Relaxed structures: TaN

In TaN, one N atom in 18 was replaced by H or Cl. All runs used one cell of 36 atoms, in which the atoms and the lattice relaxed.

H substituting for N in TaN (P-62m), 1 in 18, relaxed in r2SCAN (VASP):
36
Lattice="-2.5859 -4.5165 5.8426 5.1769 0 5.8448 -2.5859 4.5165 5.8426" pbc="T T T"
N -1.017 -1.756 2.903
Ta 0.024 0 2.911
N -1.017 1.756 2.903
N 2.052 0 2.957
N -1.023 -1.751 5.842
Ta -0.012 0 5.84
N 2.029 0 5.849
N -1.023 1.751 5.842
Ta -0.031 -2.983 7.306
Ta -2.59 -1.506 7.293
Ta 2.589 -1.503 7.3
Ta -2.59 1.506 7.293
Ta 2.589 1.503 7.3
Ta -0.031 2.983 7.306
N -3.132 0 8.723
N 1.588 -2.749 8.776
N -1.017 -1.772 8.773
Ta -0.021 0 8.772
N 2.014 0 8.768
N -1.017 1.772 8.773
N 1.588 2.749 8.776
Ta 0.01 -3.014 10.237
Ta -2.626 -1.53 10.226
Ta 2.585 -1.504 10.226
Ta -2.626 1.53 10.226
Ta 2.585 1.504 10.226
Ta 0.01 3.014 10.237
N 1.595 -2.776 11.687
N -1.05 -1.779 11.687
Ta -5.028 0 11.68
H -3.016 0 11.692
Ta -0.045 0 11.692
N 2.005 0 11.682
N -1.05 1.779 11.687
N 1.595 2.776 11.687
Ta 0.021 0 14.617

H substituting for N in TaN (P-62m), 1 in 18, relaxed in PBEsol (VASP):
36
Lattice="-2.5734 -4.492 5.8122 5.1522 0 5.8145 -2.5734 4.492 5.8122" pbc="T T T"
N -1.015 -1.752 2.888
Ta 0.023 0 2.896
N 2.049 0 2.938
N -1.015 1.752 2.888
N -1.02 -1.752 5.811
Ta -0.013 0 5.809
N 2.023 0 5.818
N -1.02 1.752 5.811
Ta -0.029 -2.969 7.272
Ta -2.577 -1.5 7.255
Ta 2.575 -1.494 7.262
Ta -2.577 1.5 7.255
Ta 2.575 1.494 7.262
Ta -0.029 2.969 7.272
N 1.576 -2.728 8.73
N -1.016 -1.768 8.729
N -3.11 0 8.682
Ta -0.021 0 8.727
N 2.01 0 8.723
N -1.016 1.768 8.729
N 1.576 2.728 8.73
Ta 0.008 -2.997 10.184
Ta -2.611 -1.52 10.169
Ta 2.574 -1.498 10.173
Ta -2.611 1.52 10.169
Ta 2.574 1.498 10.173
Ta 0.008 2.997 10.184
N 1.585 -2.758 11.626
N -1.048 -1.775 11.626
Ta -5.006 0 11.619
H -2.995 0 11.629
Ta -0.043 0 11.632
N 2.004 0 11.621
N -1.048 1.775 11.626
N 1.585 2.758 11.626
Ta 0.02 0 14.54

Cl substituting for N in TaN (P-62m), 1 in 18, relaxed in r2SCAN (VASP):
36
Lattice="-2.637 -4.5518 5.8729 5.268 0 5.8703 -2.637 4.5518 5.8729" pbc="T T T"
N -1.023 -1.765 2.913
Ta 0.015 0 2.92
N 2.082 0 2.912
N -1.023 1.765 2.913
N -1.019 -1.761 5.872
Ta 0.009 0 5.868
N 2.072 0 5.874
Ta 4.959 0 5.87
N -1.019 1.761 5.872
Ta -2.638 -1.5 7.329
Ta 2.633 -1.518 7.349
Ta -2.638 1.5 7.329
Ta 2.633 1.518 7.349
Ta 0.078 -2.906 7.414
Ta 0.078 2.906 7.414
N -1.014 -1.775 8.792
N -3.206 0 8.815
Ta 0.01 0 8.818
N 2.069 0 8.821
N -1.014 1.775 8.792
N 1.636 -2.76 8.85
N 1.636 2.76 8.85
Ta -2.573 -1.647 10.198
Ta -2.573 1.647 10.198
Ta -0.007 -3.035 10.28
Ta 2.644 -1.502 10.279
Ta 2.644 1.502 10.279
Ta -0.007 3.035 10.28
N 1.538 -2.708 11.743
N -1.04 -1.787 11.745
Cl -3.336 0 11.741
Ta 0.003 0 11.746
N 2.056 0 11.744
N -1.04 1.787 11.745
N 1.538 2.708 11.743
Ta 0.004 0 14.687

Cl substituting for N in TaN (P-62m), 1 in 18, relaxed in PBEsol (VASP):
36
Lattice="-2.6238 -4.5242 5.8417 5.2425 0 5.8394 -2.6238 4.5242 5.8417" pbc="T T T"
N -1.023 -1.761 2.896
Ta 0.014 0 2.903
N 2.079 0 2.891
N -1.023 1.761 2.896
N -1.016 -1.757 5.842
Ta 0.015 0 5.836
N 2.076 0 5.842
Ta 4.928 0 5.838
N -1.016 1.757 5.842
Ta -2.622 -1.492 7.291
Ta 2.62 -1.51 7.31
Ta -2.622 1.492 7.291
Ta 2.62 1.51 7.31
Ta 0.076 -2.892 7.371
Ta 0.076 2.892 7.371
N -1.013 -1.769 8.746
N -1.013 1.769 8.746
N 1.625 -2.737 8.804
N -3.183 0 8.773
Ta 0.012 0 8.77
N 2.066 0 8.776
N 1.625 2.737 8.804
Ta -2.561 -1.633 10.148
Ta -2.561 1.633 10.148
Ta -0.006 -3.015 10.224
Ta 2.634 -1.494 10.225
Ta 2.634 1.494 10.225
Ta -0.006 3.015 10.224
N 1.528 -2.679 11.681
N -1.036 -1.781 11.683
Cl -3.327 0 11.679
Ta 0.006 0 11.684
N 2.055 0 11.682
N -1.036 1.781 11.683
N 1.528 2.679 11.681
Ta 0.004 0 14.612
